BiSbP2O10 (P-1)

This crystal was modelled from BiSbAs2O10 (P-1; itself made from SbPO5 by substitution) by replacing As by P.

How was it computed?
GPAW relaxed the cell in PBE, with GPAW's PBE PAW data sets, plane waves to 800 eV, Gaussian smearing of 0.02 eV. That geometry also served for the hybrid HSE06 (VASP). A copy was also relaxed with the machine-learned potential MACE-MPA-0.

Computing times, on virtual CPUs of a shared server
Method | k-points | One run
PBE (GPAW) | 5×5×4 | 2.9 min on 8 CPUs
r2SCAN (VASP) | 5×5×4 | not given
HSE06 (VASP) | 3×3×2 | not given
MACE-MPA-0 | n/a | under 1 s on 1 CPU
One run is the wall time to compute the 14-atom cell from scratch, at fixed geometry with those k-points, plus any analysis of its bands, orbitals and charges, which differs between methods.

Spin-orbit coupling is left out of the properties listed below, though the crystal holds Bi. The formation energy's elemental references include orthorhombic P.

Where are the atoms?
data_BiSbP2O10
_symmetry_space_group_name_H-M 'P-1'
_symmetry_Int_Tables_number 2
_cell_length_a 5.355
_cell_length_b 5.558
_cell_length_c 7.284
_cell_angle_alpha 108.47
_cell_angle_beta 104.89
_cell_angle_gamma 100.02
loop_
_atom_site_label
_atom_site_fract_x
_atom_site_fract_y
_atom_site_fract_z
O1 0.3768 0.2469 0.0963
O2 0.2702 0.3894 0.589
O3 0.0866 0.8876 0.2308
O4 0.6625 0.1281 0.3721
O5 0.8782 0.307 0.1457
P1 0.6627 0.3226 0.257
Sb1 0 0 0
Bi1 0 0 0.5

What does the calculation predict?
Property | PBE | HSE06 | MACE-MPA-0
Band gap (eV) | 1.42 | 2.73 | n/a
Formation energy (eV/atom) | −1.554 | n/a | −1.788
Volume per atom (Å³) | 13.63 | n/a | 13.75
Bulk modulus (GPa) | n/a | n/a | 64

In PBE the gap is direct; the valence edge is mainly O p. In VASP, PBE gives a band gap of 1.30 eV.

What is known of its stability?
At 0 K, MACE-MPA-0 finds no imaginary vibration in a supercell of 56 atoms.